Computed properties of AuBi2Te (R-3m)

The starting structure is a calculated one from the Alexandria database (agm001948432).

Method
We optimised the atoms and lattice with plane-wave r2SCAN in VASP, keeping the symmetry. For comparison we relaxed it with PBEsol (VASP), the machine-learned potential PET-OMat-S and SOGGA (VASP).

Computing times, on virtual CPUs of a shared Intel Xeon server
Method | k-points | One run
r2SCAN (VASP) | 10×10×10 | not given
r2SCAN (GPAW) | 10×10×10 | 7.2 min on 8 CPUs
PBEsol (VASP) | 10×10×10 | not given
SOGGA (VASP) | 10×10×10 | not given
PET-OMat-S | n/a | under 1 s on 1 CPU
One run is the wall time to compute the 4-atom cell from scratch, at fixed geometry with those k-points, plus any analysis of its bands, orbitals and charges, which differs between methods.

The Fermi velocity is from interpolated bands, which at times puts it 10 to 20% too low. SOGGA is a GGA for solids, which keeps the gradient expansion to second order. The density of states is a broadened average over interpolated bands, and can be 20% or more from the value at the Fermi level itself.

Properties
Property | r2SCAN | PBEsol | PET-OMat-S | SOGGA
Formation energy (eV/atom) | −0.055 | −0.082 | −0.057 | −0.079
Volume per atom (Å³) | 29.28 | 28.16 | 29.92 | 27.66
Bulk modulus (GPa) | n/a | 66 | 54 | n/a
Density of states at E_F (states/eV per atom) | 0.54 | 0.52 | n/a | 0.50
Shear modulus (GPa) | n/a | 15 | 16 | n/a
Debye temperature from elasticity (K) | n/a | 128 | 134 | n/a
Highest phonon at Γ (cm⁻¹) | n/a | 108 | 110 | n/a
Mean Fermi velocity (10⁵ m/s) | 10.6 | 10.9 | n/a | 11.3

It has no band gap in r2SCAN, and the states at the Fermi level are mainly Bi p and Te p.

Stability
At 0 K, PBEsol finds no imaginary vibration at the zone centre.

Structure
The crystal is trigonal (R-3m). Its primitive cell in POSCAR format:
AuBi2Te
1.0
2.175 3.7672 0
4.35 0 0
-2.175 -1.2557 -7.1469
Te Au Bi
1 1 2
Direct
0.5 0.5 0.5
0 0 0
0.7353 0.7353 0.206
0.2647 0.2647 0.794